Relaxed structures: Sb2Te3

In Sb2Te3, every Te atom was replaced by S or Se. Each began in the structure of Sb2Te3, and the atoms and the lattice relaxed within its symmetry.

Sb2Te3 (C2/m), unstable to distortion according to a learned potential, relaxed in r2SCAN+D3(BJ):
{"group": "C2/m", "cell": {"a": 15.437, "b": 4.243, "c": 10.196, "beta": 95.55}, "sites": [["Sb", "4i", 0.018, 0, 0.7853], ["Sb", "4i", 0.2354, 0, 0.1829], ["Te", "4i", 0.0734, 0.5, 0.3619], ["Te", "4i", 0.1361, 0.5, 0.9963], ["Te", "4i", 0.1694, 0, 0.6464]]}

Sb2Te3 (C2/m), unstable to distortion according to a learned potential, relaxed in LDA:
{"group": "C2/m", "cell": {"a": 14.992, "b": 4.217, "c": 9.581, "beta": 94.97}, "sites": [["Sb", "4i", 0.0193, 0, 0.7872], ["Sb", "4i", 0.2288, 0, 0.194], ["Te", "4i", 0.0751, 0.5, 0.3738], ["Te", "4i", 0.1337, 0.5, 0.994], ["Te", "4i", 0.1728, 0, 0.6296]]}

Sb2S3 (C2/m), relaxed in r2SCAN+D3(BJ):
{"group": "C2/m", "cell": {"a": 14.366, "b": 3.79, "c": 9.462, "beta": 97.76}, "sites": [["S", "4i", 0.0694, 0.5, 0.3529], ["S", "4i", 0.1469, 0.5, 0.9966], ["S", "4i", 0.1513, 0, 0.6713], ["Sb", "4i", 0.0072, 0, 0.7929], ["Sb", "4i", 0.2459, 0, 0.1834]]}

Sb2S3 (C2/m), relaxed in LDA:
{"group": "C2/m", "cell": {"a": 13.825, "b": 3.772, "c": 8.834, "beta": 96.02}, "sites": [["S", "4i", 0.0691, 0.5, 0.3599], ["S", "4i", 0.1433, 0.5, 0.9933], ["S", "4i", 0.1603, 0, 0.6493], ["Sb", "4i", 0.0135, 0, 0.7933], ["Sb", "4i", 0.2369, 0, 0.1959]]}

Sb2Se3 (C2/m), unstable to distortion according to a learned potential, relaxed in r2SCAN+D3(BJ):
{"group": "C2/m", "cell": {"a": 14.686, "b": 3.954, "c": 9.74, "beta": 96.22}, "sites": [["Sb", "4i", 0.0117, 0, 0.7897], ["Sb", "4i", 0.2412, 0, 0.1834], ["Se", "4i", 0.0711, 0.5, 0.3568], ["Se", "4i", 0.1414, 0.5, 0.9968], ["Se", "4i", 0.1595, 0, 0.659]]}

Sb2Se3 (C2/m), unstable to distortion according to a learned potential, relaxed in LDA:
{"group": "C2/m", "cell": {"a": 14.229, "b": 3.936, "c": 9.037, "beta": 95.17}, "sites": [["Sb", "4i", 0.0167, 0, 0.7894], ["Sb", "4i", 0.2334, 0, 0.1978], ["Se", "4i", 0.0717, 0.5, 0.3682], ["Se", "4i", 0.1386, 0.5, 0.9941], ["Se", "4i", 0.166, 0, 0.6348]]}
